RbCdPO4 (I-4)

This crystal was built from NaCdPS4 (I-4) by replacing S by O, then replacing Na by Rb.

The geometry is from r2SCAN (our DFT code, 500 eV cutoff) under symmetry constraints. Single-point runs followed with G0W0@r2SCAN (VASP). Values from PBEsol (our DFT code) follow a separate relaxation.

Computing times, on virtual CPUs of a shared AMD EPYC server
Method | k-points | One run
r2SCAN (our DFT code) | 7×7×7 | 53 s on 1 CPU
PBEsol (our DFT code) | 7×7×7 | 36 s on 1 CPU
r2SCAN (our DFT code, second run) | 7×7×7 | 38 s on 1 CPU
TASK (VASP) | 7×7×7 | not given
HSE06 (VASP) | 4×4×4 | not given
r2SCAN0 (our DFT code) | 4×4×4 | 76 s on 1 CPU
G0W0@r2SCAN (VASP) | 4×4×4 | not given
evGW0@r2SCAN (VASP) | 4×4×4 | not given
G0W0+BSE (VASP) | 7×7×7 | not given
One run is the wall time to compute the 7-atom cell from scratch, at fixed geometry with those k-points, plus any analysis of its bands, orbitals and charges, which differs between methods. The time of a method with +BSE in its name includes its semilocal bands and screening, but not the run whose gap it borrows.

The G0W0@r2SCAN gap is rough, as its basis and k-mesh aren't fully converged. The formation energy's elemental references include orthorhombic P.

The crystal is tetragonal, I-4 (No. 82), with a = 5.768 Å, c = 8.002 Å. Its sites are Rb 2a (0, 0, 0); P 2d (1/2, 0, 1/4); O 8g (0.401, 0.198, 0.142); Cd 2b (0, 0, 1/2). Rb has 4 O at 2.82 Å; Cd has 4 O at 2.16 Å; P has 4 O at 1.54 Å.

Property | Method and value
Band gap (eV) | r2SCAN gives 3.78, G0W0@r2SCAN gives 6.03, PBEsol gives 3.27
Formation energy (eV/atom) | r2SCAN gives −2.154, PBEsol gives −2.015
Volume per atom (Å³) | r2SCAN gives 19.01, PBEsol gives 18.79
Harmonic-mean electron mass (m_e) | r2SCAN gives 0.542, PBEsol gives 0.541
Long-wavelength refractive index | r2SCAN gives 1.55, PBEsol gives 1.60
Highest TO phonon at Γ (cm⁻¹) | r2SCAN gives 1024, PBEsol gives 1000

In r2SCAN the gap is indirect; the valence edge is mainly O p; the conduction edge is mainly Rb s, Cd s and O s. The self-consistent evGW0@r2SCAN in the program VASP gives a band gap of 6.30 eV. Excitons were added by the Bethe-Salpeter equation (G0W0+BSE, in VASP), on r2SCAN bands moved rigidly to the gap of G0W0@r2SCAN. In tests, such excitons' binding energies lay 10 to 90% above those of published calculations. The ions are held still. In a polar crystal their screening weakens the real binding, at times severalfold if it is well under 1 eV. The equation's k-mesh and limited bands can put its refractive index 5% off, or 10% near the absorption edge. Too narrow a borrowed gap puts the excitons too low by as much, and an index too high. In G0W0+BSE, the lowest direct exciton's binding energy is 1.25 eV, the lowest bright exciton's energy is 5.28 eV and the mean refractive index at 589 nm is 1.56. The binding energy counts from the smallest direct gap, and that exciton is dark or weak.

At 0 K, r2SCAN finds it unstable, with imaginary vibration at the zone centre (down to 37i cm⁻¹).